Relaxed structures: BaFe2As2

The amount of P in BaFe2As2 was varied, by putting it in place of one As atom in cells of 25 and 10 atoms. In each cell the atoms and the lattice relaxed.

BaFe2As2 (I4/mmm), relaxed in revPBE (VASP) (doubtful):
{"group": "I4/mmm", "cell": {"a": 3.99, "c": 12.689}, "sites": [["As", "4e", 0, 0, 0.3453], ["Ba", "2a", 0, 0, 0], ["Fe", "4d", 0, 0.5, 0.25]]}

BaFe2As2 (I4/mmm), relaxed in LAK (VASP) (doubtful):
{"group": "I4/mmm", "cell": {"a": 3.977, "c": 12.829}, "sites": [["As", "4e", 0, 0, 0.3437], ["Ba", "2a", 0, 0, 0], ["Fe", "4d", 0, 0.5, 0.25]]}

BaFe2As2 (I4/mmm), relaxed in vdW-DF-cx (SIESTA) (doubtful):
{"group": "I4/mmm", "cell": {"a": 3.946, "c": 12.269}, "sites": [["As", "4e", 0, 0, 0.3497], ["Ba", "2a", 0, 0, 0], ["Fe", "4d", 0, 0.5, 0.25]]}

P substituting for As in BaFe2As2 (I4/mmm), 25% P, relaxed in PBE (GPAW) (doubtful):
10
Lattice="0 5.5698 0 -5.5684 0 0 2.7842 0 6.2943" pbc="T T T"
As -2.784 0 1.94
As 0 2.785 1.931
Fe -4.15 1.421 3.185
Fe -1.419 1.421 3.185
Fe -4.15 4.149 3.185
Fe -1.419 4.149 3.185
P -2.784 2.785 4.252
As 0 0 4.367
Ba -2.784 0 6.277
Ba 0 2.785 6.26

P substituting for As in BaFe2As2 (I4/mmm), 25% P, relaxed in revPBE (VASP) (doubtful):
10
Lattice="0 5.5897 0 -5.5889 0 0 2.7944 0 6.3165" pbc="T T T"
As 0 2.795 1.947
As -2.794 0 1.956
Fe -4.163 1.428 3.197
Fe -1.426 1.428 3.197
Fe -4.163 4.162 3.197
Fe -1.426 4.162 3.197
P -2.794 2.795 4.254
As 0 0 4.374
Ba -2.794 0 6.3
Ba 0 2.795 6.281

P substituting for As in BaFe2As2 (I4/mmm), 25% P, relaxed in LAK (VASP) (doubtful):
10
Lattice="0 5.5692 0 -5.5678 0 0 2.7839 0 6.3971" pbc="T T T"
As -2.784 0 1.993
As 0 2.785 1.99
Fe -4.144 1.42 3.238
Fe -1.424 1.42 3.238
Fe -4.144 4.149 3.238
Fe -1.424 4.149 3.238
P -2.784 2.785 4.294
As 0 0 4.403
Ba -2.784 0 6.394
Ba 0 2.785 6.358

P substituting for As in BaFe2As2 (I4/mmm), 25% P, relaxed in vdW-DF-cx (SIESTA) (doubtful):
10
Lattice="0 5.5329 0 -5.5325 0 0 2.7662 0 6.1068" pbc="T T T"
As -2.766 0 1.843
As 0 2.766 1.834
Fe -4.122 1.412 3.093
Fe -1.41 1.412 3.093
Fe -4.122 4.121 3.093
Fe -1.41 4.121 3.093
P -2.766 2.766 4.162
As 0 0 4.278
Ba -2.766 0 6.081
Ba 0 2.766 6.072
